Computed properties of RhIrPtAl (R3m)

RhIrPtAl was built from RuIrNiAl (R3m; itself made from RuAl by substitution) by replacing Ru by Rh, then replacing Ni by Pt.

Method
The geometry is from PBE (VASP, 500 eV cutoff) under symmetry constraints. Values from the machine-learned potential PET-OMat-S follow a separate relaxation.

Computing times, on virtual CPUs of a shared server
Method | k-points | One run
PBE (VASP) | 10×10×10 | not given
r2SCAN (GPAW) | 10×10×10 | 37 min on 8 CPUs
PET-OMat-S | n/a | under 1 s on 1 CPU
One run is the wall time to compute the 8-atom cell from scratch, at fixed geometry with those k-points, plus any analysis of its bands, orbitals and charges, which differs between methods.

A machine-learned potential finds that this structure, once disturbed, distorts and gains at least 124 meV per atom. The density of states is a broadened average over interpolated bands, and can be 20% or more from the value at the Fermi level itself.

Structure
The crystal is trigonal (R3m). Its primitive cell in POSCAR format:
RhIrPtAl
1.0
-4.3579 0 0
2.1789 -3.774 0
2.1789 1.258 7.1112
Al Pt Rh Ir
2 2 2 2
Direct
0.9841 0.992 0.9761
0.517 0.7585 0.2755
0.2213 0.1107 0.332
0.7463 0.3732 0.1195
0.2756 0.6378 0.9133
0.7534 0.8767 0.6302
0.4834 0.2417 0.7251
0.0189 0.5094 0.5283

Properties
Property | Method and value
Formation energy (eV/atom) | PBE gives −0.348, PET-OMat-S gives −0.357
Volume per atom (Å³) | PBE gives 14.62, PET-OMat-S gives 14.62
Density of states at E_F (states/eV per atom) | PBE gives 1.05

It has no band gap in PBE, and the states at the Fermi level are mainly Ir d and Rh d.

Stability
At 0 K, PET-OMat-S finds it unstable against strain.